Relaxed structures from a DFT study of Cr on Zr's site in ZrO2 (Pca21)

They can include metastable forms and reference structures, such as a clean host or a free molecule. Learned potentials proposed many of the starting structures, and made any amorphous part.

A periodic cell (CrO64Zr31, charge -4, net moment 2 μB), relaxed in DD-RSH-CAM:
96
Lattice="10.5722 0 0 5.2861 -10.1442 0 5.2861 0 -10.1948" pbc="T T T"
Zr 16.001 -8.955 -10.177
Zr 13.384 -6.3 -10.151
Zr 18.712 -6.304 -10.169
Zr 10.702 -3.861 -10.163
Zr 16.035 -3.871 -10.162
Zr 13.366 -1.156 -10.175
Cr 11.159 -8.916 -10.032
O 14.662 -10.018 -8.892
O 19.82 -10.02 -8.876
O 12.035 -5.219 -8.921
O 17.321 -5.24 -8.894
O 9.397 -4.921 -8.891
O 14.685 -4.886 -8.891
O 11.962 -0.183 -8.927
O 6.644 -0.32 -8.845
O 16.586 -7.938 -8.382
O 8.631 -7.27 -8.358
O 13.974 -7.227 -8.363
O 5.996 -2.892 -8.38
O 11.303 -2.865 -8.387
O 8.661 -2.262 -8.404
O 13.939 -2.269 -8.407
O 11.302 -7.877 -8.307
Zr 13.02 -8.975 -7.697
Zr 18.361 -8.99 -7.681
Zr 5.095 -1.161 -7.674
Zr 10.407 -6.274 -7.611
Zr 15.703 -6.262 -7.632
Zr 7.745 -3.869 -7.615
Zr 13.063 -3.904 -7.629
Zr 10.383 -1.215 -7.643
O 14.428 -10.02 -6.373
O 11.737 -5.222 -6.354
O 11.787 -0.189 -6.404
O 9.134 -9.979 -6.346
O 6.442 -5.229 -6.326
O 9.085 -4.913 -6.335
O 14.385 -4.924 -6.329
O 6.459 -0.155 -6.34
O 7.224 -7.939 -5.88
O 15.14 -7.322 -5.873
O 12.481 -2.857 -5.867
O 4.562 -2.243 -5.872
O 9.846 -2.247 -5.862
O 12.485 -7.908 -5.796
O 9.856 -7.289 -5.834
O 7.203 -2.84 -5.844
Zr 16.033 -8.989 -5.147
Zr 10.759 -8.945 -5.071
Zr 8.089 -6.283 -5.072
Zr 10.739 -3.88 -5.065
Zr 8.09 -1.177 -5.082
Zr 13.404 -1.22 -5.108
Zr 13.425 -6.3 -5.042
Zr 5.438 -3.877 -5.011
O 14.719 -10.005 -3.85
O 12.036 -0.196 -3.855
O 9.371 -10.008 -3.81
O 6.843 -5.184 -3.804
O 12.078 -5.232 -3.803
O 14.764 -5.011 -3.768
O 9.448 -4.931 -3.799
O 6.778 -0.119 -3.822
O 6.034 -7.929 -3.446
O 8.703 -7.317 -3.356
O 3.392 -2.347 -3.427
O 11.291 -7.918 -3.273
O 13.963 -7.34 -3.29
O 11.293 -2.85 -3.299
O 6.013 -2.82 -3.298
O 8.671 -2.238 -3.341
Zr 7.743 -8.969 -2.578
Zr 13.054 -8.976 -2.511
Zr 10.399 -6.271 -2.511
Zr 13.055 -3.896 -2.508
Zr 7.756 -3.842 -2.505
Zr 5.024 -1.187 -2.457
Zr 10.417 -1.161 -2.496
Zr 5.197 -6.404 -2.394
O 8.984 -0.007 -1.389
O 11.745 -5.234 -1.259
O 6.403 -5.105 -1.278
O 9.08 -4.91 -1.252
O 1.203 -0.087 -1.298
O 6.428 -0.142 -1.253
O 9.156 -9.754 -1.195
O 3.798 -4.864 -1.219
O 7.126 -7.619 -1.101
O 1.885 -2.837 -0.778
O 12.473 -7.934 -0.741
O 4.509 -7.268 -0.749
O 9.864 -7.225 -0.704
O 7.172 -2.811 -0.745
O 4.53 -2.18 -0.712
O 9.844 -2.243 -0.748
Zr 2.789 -1.104 -0.034

A periodic cell (CrO64Zr31, charge -3, net moment 3 μB), relaxed in DD-RSH-CAM:
96
Lattice="10.5722 0 0 5.2861 -10.1442 0 5.2861 0 -10.1948" pbc="T T T"
Zr 13.355 -6.277 -10.183
Zr 10.722 -3.877 -10.182
Zr 16.028 -3.873 -10.168
Zr 8.082 -1.172 -10.163
Zr 13.41 -1.179 -10.18
O 14.679 -10.006 -8.925
O 19.879 -10.029 -8.907
O 17.314 -5.251 -8.898
O 12.034 -5.233 -8.911
O 9.385 -4.918 -8.921
O 14.679 -4.934 -8.916
O 11.994 -0.191 -8.942
O 6.797 -0.26 -8.78
O 16.583 -7.944 -8.426
O 8.648 -7.282 -8.399
O 13.947 -7.314 -8.437
O 6.006 -2.867 -8.393
O 11.304 -2.862 -8.397
O 8.69 -2.271 -8.382
O 13.957 -2.271 -8.429
O 11.331 -7.902 -8.099
Zr 18.37 -8.989 -7.708
Zr 15.698 -6.282 -7.657
Zr 5.141 -1.127 -7.69
Zr 12.992 -8.947 -7.631
Zr 10.382 -6.286 -7.596
Zr 7.758 -3.898 -7.628
Zr 13.055 -3.885 -7.633
Zr 10.399 -1.198 -7.645
O 9.123 -9.966 -6.372
O 14.403 -10.007 -6.386
O 6.423 -5.221 -6.359
O 14.38 -4.92 -6.374
O 11.777 -0.164 -6.404
O 11.74 -5.228 -6.344
O 9.069 -4.924 -6.338
O 6.455 -0.164 -6.307
O 7.214 -7.919 -5.931
O 15.112 -7.304 -5.912
O 7.208 -2.836 -5.858
O 12.498 -2.847 -5.854
O 4.557 -2.218 -5.875
O 9.841 -7.265 -5.773
O 9.856 -2.223 -5.849
O 12.535 -7.964 -5.718
Zr 10.735 -8.945 -5.071
Zr 16.038 -8.936 -5.139
Zr 13.377 -6.257 -5.077
Zr 5.456 -3.851 -5.089
Zr 10.736 -3.869 -5.057
Zr 8.097 -1.169 -5.086
Zr 13.401 -1.179 -5.092
Zr 8.055 -6.309 -5.031
O 14.679 -9.928 -3.852
O 12.007 -0.168 -3.857
O 9.42 -10.035 -3.849
O 12.044 -5.224 -3.805
O 6.789 -5.136 -3.822
O 9.414 -4.893 -3.794
O 14.698 -4.912 -3.83
O 6.767 -0.145 -3.795
O 6.042 -7.763 -3.51
O 11.28 -7.937 -3.261
O 8.645 -7.266 -3.286
O 13.932 -7.266 -3.305
O 6.021 -2.809 -3.316
O 11.311 -2.837 -3.299
O 3.37 -2.228 -3.308
O 8.671 -2.197 -3.328
Zr 7.65 -8.965 -2.464
Zr 13.062 -8.937 -2.544
Zr 5.116 -6.252 -2.528
Zr 10.382 -6.275 -2.527
Zr 13.035 -3.857 -2.514
Zr 7.789 -3.835 -2.527
Zr 5.124 -1.169 -2.528
Zr 10.448 -1.108 -2.529
O 9.161 -9.973 -1.258
O 14.372 -10.032 -1.322
O 6.452 -5.196 -1.277
O 11.739 -5.249 -1.261
O 3.822 -4.866 -1.276
O 9.089 -4.923 -1.263
O 6.478 -0.158 -1.277
O 1.307 -0.379 -1.196
O 7.15 -7.875 -0.773
O 4.495 -7.215 -0.819
O 7.191 -2.84 -0.757
O 9.84 -2.254 -0.772
O 4.562 -2.223 -0.76
O 12.482 -7.94 -0.75
O 9.835 -7.289 -0.749
O 1.942 -2.924 -0.705
Cr 5.43 -8.925 -0.432
Zr 10.719 -8.971 -0.012
Zr 13.405 -6.278 -0.003
